Relaxed structures: GaAlNP

Films of GaAlNP with (11-20) faces were cut to different thicknesses. Each has the bulk's composition, and bare surfaces. Indices refer to the conventional cell of the ordered crystal (P3m1). The in-plane lattice was held at the bulk's, and all atoms relaxed.

The (11-20) surface of GaAlNP (P3m1), 5.3 Å film, relaxed in PBEsol (Quantum ESPRESSO):
12
Lattice="5.8154 0 0 0 6.0602 0 0 0 16.5014" pbc="T T F"
P 0.727 2.843 6.093
Al 5.558 4.83 6.663
N 3.763 4.964 6.755
Ga 2.842 3.336 6.86
P 0.813 0.088 8.251
Ga 3.197 0.065 8.251
N 3.682 2.072 8.251
Al 5.606 2.19 8.251
Ga 2.842 3.336 9.641
N 3.763 4.964 9.747
Al 5.558 4.83 9.839
P 0.727 2.843 10.409
